Relaxed structures: TiCoSi

Films of TiCoSi with (10-10) faces were cut to different thicknesses. Each has the bulk's composition, and bare surfaces. Indices refer to the conventional cell of the ordered crystal (P-62m). The in-plane lattice was held at the bulk's, and all atoms relaxed.

The (10-10) surface of TiCoSi (P-62m), 5.2 Å film, relaxed in PBE:
9
Lattice="3.7146 0 0 0 6.0235 0 0 0 17.5304" pbc="T T F"
Ti 1.857 4.251 6.634
Si 0 0.044 6.89
Co 0 2.323 7.511
Ti 1.857 0.357 8.765
Si 1.857 2.973 8.765
Co 0 4.517 8.765
Co 0 2.323 10.019
Si 0 0.044 10.64
Ti 1.857 4.251 10.897

The (10-10) surface of TiCoSi (P-62m), 10.4 Å film, relaxed in PBE:
18
Lattice="3.7146 0 0 0 6.0235 0 0 0 22.7469" pbc="T T F"
Ti 1.857 4.133 6.716
Si 0 6.013 6.804
Co 0 2.253 7.613
Ti 1.857 0.404 8.598
Co 0 4.495 8.698
Si 1.857 3.003 8.945
Co 0 2.334 10.124
Si 0 0.051 10.407
Ti 1.857 4.419 11.123
Ti 1.857 1.408 11.624
Si 0 3.062 12.34
Co 0 5.346 12.623
Si 1.857 6.015 13.802
Co 0 1.483 14.049
Ti 1.857 3.416 14.149
Co 0 5.264 15.134
Si 0 3.002 15.943
Ti 1.857 1.121 16.03

The (10-10) surface of TiCoSi (P-62m), 15.6 Å film, relaxed in PBE:
27
Lattice="3.7146 0 0 0 6.0235 0 0 0 27.9633" pbc="T T F"
Ti 1.857 4.127 6.711
Si 0 5.997 6.821
Co 0 2.243 7.595
Ti 1.857 0.371 8.624
Co 0 4.476 8.718
Si 1.857 2.966 8.922
Co 0 2.3 10.102
Si 0 0.029 10.446
Ti 1.857 4.387 11.081
Ti 1.857 1.354 11.683
Si 0 3.052 12.266
Co 0 5.34 12.711
Si 1.857 0.064 13.982
Co 0 1.502 13.982
Ti 1.857 3.455 13.982
Co 0 5.34 15.253
Si 0 3.052 15.698
Ti 1.857 1.354 16.28
Ti 1.857 4.387 16.883
Si 0 0.029 17.517
Co 0 2.3 17.862
Si 1.857 2.966 19.042
Co 0 4.476 19.245
Ti 1.857 0.371 19.339
Co 0 2.243 20.369
Si 0 5.997 21.143
Ti 1.857 4.127 21.253

The (10-10) surface of TiCoSi (P-62m), 20.9 Å film, relaxed in PBE:
36
Lattice="3.7146 0 0 0 6.0235 0 0 0 33.1798" pbc="T T F"
Ti 1.857 4.117 6.712
Si 0 5.988 6.816
Co 0 2.232 7.599
Ti 1.857 0.366 8.617
Co 0 4.467 8.713
Si 1.857 2.962 8.926
Co 0 2.295 10.107
Si 0 0.02 10.437
Ti 1.857 4.383 11.091
Ti 1.857 1.356 11.666
Si 0 3.043 12.28
Co 0 5.328 12.692
Si 1.857 0.038 13.941
Co 0 1.491 13.999
Ti 1.857 3.441 14.007
Co 0 5.319 15.229
Si 0 3.037 15.739
Ti 1.857 1.318 16.221
Ti 1.857 4.329 16.959
Si 0 0.025 17.441
Co 0 2.307 17.951
Ti 1.857 0.429 19.172
Si 1.857 3.05 19.239
Co 0 4.502 19.181
Co 0 2.317 20.488
Si 0 0.031 20.9
Ti 1.857 4.368 21.514
Ti 1.857 1.372 22.089
Si 0 3.032 22.742
Co 0 5.307 23.073
Si 1.857 5.974 24.254
Co 0 1.455 24.467
Ti 1.857 3.377 24.563
Co 0 5.244 25.581
Si 0 2.976 26.364
Ti 1.857 1.105 26.468
